W2Se3Te (Pmm2)

This crystal was derived from Mo2Se3Te (Pmn21; itself made from MoSe2 by substitution) by replacing Mo by W, then rearranging the Se and Te atoms into a pattern of space group Pmm2.

Method
We optimised the atoms and lattice with plane-wave PBE+D3(BJ) in VASP, keeping the symmetry. We then ran the hybrid HSEsol (VASP) on the result. For comparison we relaxed it with the machine-learned potential PET-OMat-S+D3(BJ).

Computing times, on virtual CPUs of a shared server
Method | k-points | One run
PBE+D3(BJ) (VASP) | 7×2×4 | 4.7 min on 1 CPU
HSEsol (VASP) | 4×1×2 | 6.6 min on 2 CPUs
PET-OMat-S+D3(BJ) | n/a | under 1 s on 1 CPU
One run is the wall time to compute the 12-atom cell from scratch, at fixed geometry with those k-points, plus any analysis of its bands, orbitals and charges, which differs between methods.

The HSEsol k-mesh misses a band edge, which was reached by a step of 0.10 eV along the PBE+D3(BJ) bands. Spin-orbit coupling is left out of the properties listed below, though the crystal holds Te and W.

Properties
Property | Method and value
Band gap (eV) | PBE+D3(BJ) gives 0.80, HSEsol gives 1.26
Formation energy (eV/atom) | PBE+D3(BJ) gives −0.418, PET-OMat-S+D3(BJ) gives −0.422
Volume per atom (Å³) | PBE+D3(BJ) gives 21.03, PET-OMat-S+D3(BJ) gives 21.22
Bulk modulus (GPa) | PET-OMat-S+D3(BJ) gives 53

In PBE+D3(BJ) the gap is indirect; the valence edge is mainly W d; the conduction edge is mainly W d.

Stability
At 0 K, PET-OMat-S+D3(BJ) finds no imaginary vibration in a supercell of 24 atoms.

Structure
The crystal is orthorhombic (Pmm2). Its primitive cell in extended XYZ format, in Å:
12
Lattice="-3.3354 0 0.0033 0 13.1151 0 -0.0058 0 -5.7678" pbc="T T T"
Se -1.672 11.548 -3.853
Se -0.005 5.013 -4.791
Se -0.005 8.356 -4.791
Se -1.67 5.021 -1.915
Se -1.67 8.348 -1.915
Se -1.672 1.822 -3.853
Te -0.001 1.993 -0.954
Te -0.001 11.376 -0.954
W -0.005 0.127 -4.754
W -1.672 6.685 -3.837
W -1.67 0.127 -1.974
W -0.001 6.685 -0.947